Relaxed structures: RuAgBi2O6

In RuAgBi2O6, every Ag atom was replaced by Cu or Au. Each began in the structure of RuAgBi2O6, and the atoms and the lattice relaxed within its symmetry.

RuAgBi2O6 (R3), spin-polarized, relaxed in HSE06 (our DFT code) (doubtful):
{"group": "R3", "cell": {"a": 5.823, "c": 14.641}, "sites": [["Ag", "3a", 0, 0, 0.9941], ["Bi", "3a", 0, 0, 0.2336], ["Bi", "3a", 0, 0, 0.7442], ["O", "9b", 0.076, 0.3597, 0.1396], ["O", "9b", 0.0761, 0.6667, 0.2952], ["Ru", "3a", 0, 0, 0.538]]}

RuAgBi2O6 (R3), spin-polarized, relaxed in HSEsol (our DFT code) (doubtful):
{"group": "R3", "cell": {"a": 5.784, "c": 14.112}, "sites": [["Ag", "3a", 0, 0, 0.0043], ["Bi", "3a", 0, 0, 0.2505], ["Bi", "3a", 0, 0, 0.7632], ["O", "9b", 0.0212, 0.4116, 0.1969], ["O", "9b", 0.0804, 0.6729, 0.0378], ["Ru", "3a", 0, 0, 0.4633]]}

RuAgBi2O6 (R3), spin-polarized, relaxed in AM05 (SIESTA):
{"group": "R3", "cell": {"a": 5.817, "c": 14.313}, "sites": [["Ag", "3a", 0, 0, 0.0018], ["Bi", "3a", 0, 0, 0.2376], ["Bi", "3a", 0, 0, 0.7547], ["O", "9b", 0.0079, 0.7434, 0.6254], ["O", "9b", 0.069, 0.3535, 0.1357], ["Ru", "3a", 0, 0, 0.5372]]}

RuCuBi2O6 (R3), spin-polarized, not the ground state, relaxed in r2SCAN (our DFT code) (doubtful):
{"group": "R3", "cell": {"a": 5.649, "c": 13.733}, "sites": [["Bi", "3a", 0, 0, 0.2476], ["Bi", "3a", 0, 0, 0.7525], ["Cu", "3a", 0, 0, 0.9824], ["O", "9b", 0.0914, 0.341, 0.5377], ["O", "9b", 0.0974, 0.7284, 0.0406], ["Ru", "3a", 0, 0, 0.4682]]}

RuCuBi2O6 (R3), spin-polarized, not the ground state, relaxed in HSE06 (our DFT code) (doubtful):
{"group": "R3", "cell": {"a": 5.697, "c": 14.508}, "sites": [["Bi", "3a", 0, 0, 0.2365], ["Bi", "3a", 0, 0, 0.7474], ["Cu", "3a", 0, 0, 0.9757], ["O", "9b", 0.0447, 0.7603, 0.6305], ["O", "9b", 0.0849, 0.3475, 0.1409], ["Ru", "3a", 0, 0, 0.5409]]}

RuCuBi2O6 (R3), spin-polarized, not the ground state, relaxed in HSEsol (our DFT code) (doubtful):
{"group": "R3", "cell": {"a": 5.649, "c": 14.012}, "sites": [["Bi", "3a", 0, 0, 0.2477], ["Bi", "3a", 0, 0, 0.7601], ["Cu", "3a", 0, 0, 0.0203], ["O", "9b", 0.0103, 0.419, 0.1958], ["O", "9b", 0.095, 0.7143, 0.0363], ["Ru", "3a", 0, 0, 0.4609]]}

RuCuBi2O6 (R3), spin-polarized, not the ground state, relaxed in AM05 (SIESTA) (doubtful):
{"group": "R3", "cell": {"a": 5.666, "c": 13.513}, "sites": [["Bi", "3a", 0, 0, 0.2402], ["Bi", "3a", 0, 0, 0.7458], ["Cu", "3a", 0, 0, 0.9842], ["O", "9b", 0.0877, 0.3384, 0.5396], ["O", "9b", 0.0957, 0.7273, 0.0423], ["Ru", "3a", 0, 0, 0.4695]]}

RuAuBi2O6 (R3), spin-polarized, unstable to distortion according to a learned potential, relaxed in r2SCAN (our DFT code) (doubtful):
{"group": "R3", "cell": {"a": 5.854, "c": 14.377}, "sites": [["Au", "3a", 0, 0, 0.0257], ["Bi", "3a", 0, 0, 0.2456], ["Bi", "3a", 0, 0, 0.7659], ["O", "9b", 0.0231, 0.4091, 0.1942], ["O", "9b", 0.0785, 0.6712, 0.0351], ["Ru", "3a", 0, 0, 0.4603]]}

RuAuBi2O6 (R3), spin-polarized, unstable to distortion according to a learned potential, relaxed in HSE06 (our DFT code) (doubtful):
{"group": "R3", "cell": {"a": 5.827, "c": 14.79}, "sites": [["Au", "3a", 0, 0, 0.9714], ["Bi", "3a", 0, 0, 0.232], ["Bi", "3a", 0, 0, 0.7476], ["O", "9b", 0.0751, 0.3631, 0.1431], ["O", "9b", 0.0765, 0.6676, 0.2977], ["Ru", "3a", 0, 0, 0.5409]]}

RuAuBi2O6 (R3), spin-polarized, unstable to distortion according to a learned potential, relaxed in HSEsol (our DFT code) (doubtful):
{"group": "R3", "cell": {"a": 5.788, "c": 14.311}, "sites": [["Au", "3a", 0, 0, 0.9725], ["Bi", "3a", 0, 0, 0.2342], ["Bi", "3a", 0, 0, 0.7525], ["O", "9b", 0.0043, 0.7459, 0.6316], ["O", "9b", 0.0777, 0.3587, 0.1402], ["Ru", "3a", 0, 0, 0.54]]}

RuAuBi2O6 (R3), spin-polarized, unstable to distortion according to a learned potential, relaxed in AM05 (SIESTA):
{"group": "R3", "cell": {"a": 5.842, "c": 14.51}, "sites": [["Au", "3a", 0, 0, 0.9717], ["Bi", "3a", 0, 0, 0.2336], ["Bi", "3a", 0, 0, 0.7595], ["O", "9b", 0.0003, 0.7407, 0.6287], ["O", "9b", 0.0692, 0.3606, 0.1406], ["Ru", "3a", 0, 0, 0.5417]]}
